Tetragonal CoRu2Au from first principles

This crystal was built from CoPt2Cu (P4/mmm) by replacing Pt by Ru, then replacing Cu by Au.

VASP relaxed the cell in PBEsol, with PBE PAW potentials (Co, Ru_pv, Au), a 500 eV cutoff, Gaussian smearing of 0.1 eV. A copy was also relaxed with the machine-learned potential PET-OMat-S.

Computing times, on virtual CPUs of a shared Intel Xeon server
Method | k-points | One run
PBEsol (VASP) | 14×14×5 | not given
r2SCAN-L (VASP) | 14×14×5 | not given
r2SCAN+rVV10 (VASP) | 14×14×5 | not given
PET-OMat-S | n/a | under 1 s on 1 CPU
PBEsol+DMFT (w2dynamics) | 22×22×8 | 11 min on 8 CPUs
One run is the wall time to compute the 4-atom cell from scratch, at fixed geometry with those k-points, plus any analysis of its bands, orbitals and charges, which differs between methods. DMFT's k-points and times are for primitive cells, which can have fewer atoms, and one run covers its bands and all the iterations of its loop.

The anisotropy is the energy with the spins across an axis, as a mean over such directions, less that with them along it. Here that axis is the crystal's main axis of symmetry. It is the spin-orbit part alone, with no dipolar or shape energy, for a perfectly ordered crystal at 0 K, from the magnetic force theorem on a finer k-mesh than the one listed (in the first method, 24×24×9). In tests on 17 metals, PBEsol gave the measured sign for 16, but came within a factor of two for only 10. Bulk CoRu2Au was computed with parallel spins. At its relaxed geometry under PBEsol, the lower of two antiparallel starts ends within 15 meV per magnetic atom, so the true order is left open.

The crystal is tetragonal (P4/mmm). Its primitive cell in POSCAR format:
CoRu2Au
1.0
2.663 0 0
0 2.663 0
0 0 7.5788
Co Au Ru
1 1 2
Direct
0 0 0
0 0 0.5
0.5 0.5 0.2207
0.5 0.5 0.7793

Property | Method and value
Formation energy (eV/atom) | PBEsol gives 0.331, PET-OMat-S gives 0.342
Spin moment per atom (μB) | PBEsol gives 0.23
Volume per atom (Å³) | PBEsol gives 13.44, PET-OMat-S gives 14.01
Magnetocrystalline anisotropy (positive for an easy axis), in meV/atom | PBEsol gives −0.027

It has no band gap in PBEsol, and the states at the Fermi level are mainly Ru d and Co d. With 18×18×7 k-points in place of 14×14×5, PBEsol gives a spin moment per atom of 0.26 μB. With levels on about a quarter more k-points along each axis than its usual fine mesh, PBEsol gives a magnetocrystalline anisotropy (positive for an easy axis) of −0.016 meV/atom. r2SCAN+rVV10 in the program VASP disagrees on the spin moment per atom, giving 1.30 μB. r2SCAN-L in the program VASP disagrees on the spin moment per atom, giving 0.52 μB. Dynamical mean-field theory (PBEsol+DMFT in w2dynamics; U = 7.3 eV and J = 0.88 eV on Co d; U = 4.7 eV and J = 0.62 eV on Ru d) describes the paramagnet at 600 K. Such results depend on U and J. The paramagnet is a Fermi liquid. It has a mass enhancement of 1.6 and no large unscreened d moment.

At 0 K, PET-OMat-S finds it unstable, with imaginary vibration in a supercell of 64 atoms (down to 51i cm⁻¹). In PBEsol it is unstable against its elements.